Relaxed structures: Co6Cu

In Co6Cu, one Co atom in 30 (next to 10 Co and 2 Cu) was replaced by Ga, Ru or Au. All runs used one cell of 35 atoms, in which the atoms and the lattice relaxed.

Ga substituting for Co (next to 10 Co and 2 Cu) in Co6Cu (C2/m), 1 in 30, spin-polarized, relaxed in PBEsol:
35
Lattice="-0.747 0 7.3615 4.0931 6.1538 -0.0016 -4.0931 6.1538 0.0016" pbc="T T T"
Co 1.108 3.696 0.509
Co 1.113 6.154 0.506
Co 1.108 8.612 0.509
Co -2.973 4.896 0.571
Co -2.973 7.412 0.571
Co -0.756 2.466 1.54
Co -0.741 4.925 1.548
Co 3.348 6.154 1.527
Co -0.741 7.383 1.548
Co -0.756 9.842 1.54
Co -2.578 3.688 2.598
Co 1.52 4.926 2.602
Co -2.565 6.154 2.609
Co 1.52 7.382 2.602
Co -2.578 8.619 2.598
Cu -0.371 1.239 3.662
Cu -0.365 3.693 3.673
Cu -0.368 6.154 3.675
Cu -0.365 8.615 3.673
Cu -0.371 11.069 3.662
Co -2.227 4.909 4.735
Co 1.792 6.154 4.742
Co -2.227 7.398 4.735
Co 1.841 3.693 4.762
Co 1.841 8.614 4.762
Co 0.002 2.501 5.815
Co -0.006 4.914 5.811
Ga -4.105 6.154 5.82
Co -0.006 7.394 5.811
Co 0.002 9.806 5.815
Co -1.876 3.703 6.857
Co 2.193 4.9 6.857
Co -1.83 6.154 6.863
Co 2.193 7.408 6.857
Co -1.876 8.605 6.857

Ga substituting for Co (next to 10 Co and 2 Cu) in Co6Cu (C2/m), 1 in 30, spin-polarized, relaxed in r2SCAN:
35
Lattice="-0.7484 0 7.4369 4.1516 6.2278 0.0036 -4.1516 6.2278 -0.0036" pbc="T T T"
Co 1.125 3.746 0.522
Co 1.119 6.228 0.514
Co 1.125 8.71 0.522
Co -3.016 4.96 0.56
Co -3.016 7.496 0.56
Co -0.756 2.502 1.561
Co -0.743 4.985 1.573
Co 3.406 6.228 1.563
Co -0.743 7.471 1.573
Co -0.756 9.954 1.561
Co -2.618 3.734 2.62
Co 1.537 4.985 2.626
Co -2.609 6.228 2.635
Co 1.537 7.471 2.626
Co -2.618 8.722 2.62
Cu -0.372 1.254 3.704
Cu -0.363 3.737 3.712
Cu -0.367 6.228 3.714
Cu -0.363 8.719 3.712
Cu -0.372 11.201 3.704
Co 1.879 3.735 4.811
Co -2.246 4.964 4.784
Co 1.838 6.228 4.796
Co -2.246 7.492 4.784
Co 1.879 8.721 4.811
Ga -4.161 6.228 5.847
Co 0.001 2.529 5.874
Co -0.005 4.976 5.87
Co -0.005 7.479 5.87
Co 0.001 9.927 5.874
Co -1.89 3.744 6.926
Co 2.235 4.964 6.932
Co -1.858 6.228 6.928
Co 2.235 7.491 6.932
Co -1.89 8.712 6.926

Ru substituting for Co (next to 10 Co and 2 Cu) in Co6Cu (C2/m), 1 in 30, spin-polarized, relaxed in PBEsol:
35
Lattice="-0.7418 0 7.3645 4.0968 6.1733 0.0017 -4.0968 6.1733 -0.0017" pbc="T T T"
Co 1.109 3.704 0.519
Co -2.98 4.919 0.548
Co 1.118 6.173 0.517
Co -2.98 7.427 0.548
Co 1.109 8.642 0.519
Co -0.752 2.479 1.539
Co 3.347 6.173 1.536
Co -0.752 9.868 1.539
Co -0.745 4.94 1.551
Co -0.745 7.407 1.551
Co -2.569 3.693 2.61
Co 1.516 4.941 2.601
Co -2.575 6.173 2.605
Co 1.516 7.406 2.601
Co -2.569 8.653 2.61
Cu -0.369 1.253 3.649
Cu -0.369 11.094 3.649
Cu -0.359 3.706 3.678
Cu -0.373 6.173 3.678
Cu -0.359 8.64 3.678
Co -2.233 4.92 4.744
Co 1.82 6.173 4.739
Co -2.233 7.427 4.744
Co 1.843 3.707 4.761
Co 1.843 8.64 4.761
Co 0.004 2.506 5.82
Co 0.002 4.948 5.82
Ru -4.094 6.173 5.81
Co 0.002 7.399 5.82
Co 0.004 9.841 5.82
Co -1.866 3.711 6.853
Co 2.205 4.919 6.869
Co -1.833 6.173 6.872
Co 2.205 7.428 6.869
Co -1.866 8.636 6.853

Ru substituting for Co (next to 10 Co and 2 Cu) in Co6Cu (C2/m), 1 in 30, spin-polarized, relaxed in r2SCAN:
35
Lattice="-0.752 0 7.4614 4.1462 6.239 0.0011 -4.1462 6.239 -0.0011" pbc="T T T"
Co 1.119 3.744 0.526
Co 1.13 6.239 0.523
Co 1.119 8.734 0.526
Co -3.015 4.97 0.558
Co -3.015 7.508 0.558
Co -0.757 2.506 1.563
Co -0.748 4.994 1.58
Co 3.399 6.239 1.563
Co -0.748 7.484 1.58
Co -0.757 9.972 1.563
Co -2.61 3.733 2.645
Co 1.526 4.995 2.631
Co -2.616 6.239 2.637
Co 1.526 7.483 2.631
Co -2.61 8.745 2.645
Cu -0.374 1.268 3.693
Cu -0.362 3.747 3.725
Cu -0.377 6.239 3.728
Cu -0.362 8.731 3.725
Cu -0.374 11.21 3.693
Co 1.876 3.756 4.826
Co -2.25 4.967 4.804
Co 1.844 6.239 4.793
Co -2.25 7.511 4.804
Co 1.876 8.722 4.826
Co -0.006 2.541 5.891
Co -0.004 5.003 5.895
Ru -4.15 6.239 5.878
Co -0.004 7.475 5.895
Co -0.006 9.937 5.891
Co -1.892 3.753 6.943
Co -1.892 8.725 6.943
Co 2.231 4.969 6.962
Co -1.857 6.239 6.971
Co 2.231 7.509 6.962

Au substituting for Co (next to 10 Co and 2 Cu) in Co6Cu (C2/m), 1 in 30, spin-polarized, relaxed in PBEsol:
35
Lattice="-0.7501 0 7.3797 4.1156 6.1867 -0.001 -4.1156 6.1867 0.001" pbc="T T T"
Co 1.103 3.721 0.526
Co 1.117 6.187 0.519
Co 1.103 8.653 0.526
Co -2.994 4.904 0.596
Co -2.994 7.469 0.596
Co -0.762 2.486 1.544
Co 3.363 6.187 1.526
Co -0.762 9.888 1.544
Co -0.75 4.951 1.552
Co -0.75 7.423 1.552
Co -2.57 3.699 2.613
Co 1.526 4.956 2.604
Co -2.585 6.187 2.618
Co 1.526 7.418 2.604
Co -2.57 8.674 2.613
Cu -0.371 1.268 3.632
Cu -0.371 11.106 3.632
Cu -0.345 3.716 3.677
Cu -0.383 6.187 3.675
Cu -0.345 8.658 3.677
Co -2.211 4.896 4.735
Co 1.762 6.187 4.736
Co -2.211 7.477 4.735
Co 1.866 3.721 4.774
Co 1.866 8.653 4.774
Co 0.006 2.562 5.837
Co -0.011 4.951 5.827
Au -4.133 6.187 5.801
Co -0.011 7.423 5.827
Co 0.006 9.811 5.837
Co -1.89 3.722 6.88
Co 2.179 4.909 6.893
Co -1.819 6.187 6.891
Co 2.179 7.465 6.893
Co -1.89 8.651 6.88

Au substituting for Co (next to 10 Co and 2 Cu) in Co6Cu (C2/m), 1 in 30, spin-polarized, relaxed in r2SCAN:
35
Lattice="-0.7481 0 7.4582 4.1695 6.252 0.0055 -4.1695 6.252 -0.0055" pbc="T T T"
Co 1.118 3.763 0.535
Co 1.13 6.252 0.527
Co 1.118 8.741 0.535
Co -3.032 4.964 0.591
Co -3.032 7.54 0.591
Co -0.761 2.515 1.563
Co -0.746 5.004 1.578
Co 3.417 6.252 1.555
Co -0.746 7.5 1.578
Co -0.761 9.989 1.563
Co -2.608 3.739 2.637
Co 1.54 5.009 2.632
Co -2.624 6.252 2.649
Co 1.54 7.495 2.632
Co -2.608 8.764 2.637
Cu -0.374 1.282 3.67
Cu -0.343 3.752 3.718
Cu -0.383 6.252 3.72
Cu -0.343 8.752 3.718
Cu -0.374 11.222 3.67
Co 1.902 3.764 4.827
Co -2.232 4.939 4.788
Co 1.804 6.252 4.79
Co -2.232 7.565 4.788
Co 1.902 8.74 4.827
Au -4.177 6.252 5.843
Co 0.013 2.584 5.901
Co -0.006 5.006 5.887
Co -0.006 7.498 5.887
Co 0.013 9.92 5.901
Co -1.899 3.761 6.951
Co 2.22 4.967 6.961
Co -1.841 6.252 6.958
Co 2.22 7.537 6.961
Co -1.899 8.743 6.951
